Mn3Ga4 (Immm)

Mn3Ga4 was modelled from Mn3B4 (Immm) by replacing B by Ga.

How was it computed?
The geometry is from PBEsol (VASP, 520 eV cutoff) under symmetry constraints. Single-point runs followed with HLE17 (VASP). Values from the machine-learned potential MACE-MPA-0 follow a separate relaxation.

Computing times, on virtual CPUs of a shared Intel Xeon server
Method | k-points | One run
PBEsol (VASP) | 10×10×10 | not given
HLE17 (VASP) | 10×10×10 | not given
r2SCAN (VASP) | 10×10×10 | not given
MACE-MPA-0 | n/a | under 1 s on 1 CPU
PBEsol+DMFT (w2dynamics) | 14×14×14 | 9 min on 16 CPUs
One run is the wall time to compute the 7-atom cell from scratch, at fixed geometry with those k-points, plus any analysis of its bands, orbitals and charges, which differs between methods. DMFT's k-points and times are for primitive cells, which can have fewer atoms, and one run covers its bands and all the iterations of its loop.

The cell's proportions changed by 49% as it relaxed. A machine-learned potential finds that this structure, once disturbed, distorts and gains at least 77 meV per atom. The formation energy's elemental references include antiferromagnetic fcc Mn. HLE17 is the meta-GGA TPSS with its exchange raised by a quarter and its correlation halved, for band gaps. The spins were started parallel, and another order may lie lower.

Where are the atoms?
The crystal is orthorhombic (Immm). Its primitive cell in JSON:
{"lattice_angstrom": [[-4.0431, 0.0, 0.0], [0.0, 2.707, 0.0], [2.0216, -1.3535, -8.7053]], "species": ["Ga", "Ga", "Ga", "Ga", "Mn", "Mn", "Mn"], "fractional": [[0.5707, 0.5707, 0.1413], [0.4293, 0.4293, 0.8587], [0.16, 0.66, 0.3201], [0.84, 0.34, 0.6799], [0.0, 0.0, 0.0], [0.3, 0.8, 0.6], [0.7, 0.2, 0.4]]}

What does the calculation predict?
Formation energy (eV/atom): PBEsol gives 0.010, MACE-MPA-0 gives −0.064
Spin moment per atom (μB): PBEsol gives 1.06, HLE17 gives 1.42
Volume per atom (Å³): PBEsol gives 13.61, MACE-MPA-0 gives 14.44
Bulk modulus (GPa): MACE-MPA-0 gives 83

It has no band gap in PBEsol, and the states at the Fermi level are mainly Mn d. Dynamical mean-field theory (PBEsol+DMFT in w2dynamics; U = 6 eV and J = 0.76 eV on Mn d) describes the paramagnet at 600 K. Such results depend on U and J. The paramagnet is a bad metal, in which d electrons of Mn scatter too strongly to form quasiparticles, so it has no mass enhancement. It has unscreened d moments of up to 3.0 μB.

What is known of its stability?
At 0 K, MACE-MPA-0 finds a vibration that is very soft or unstable.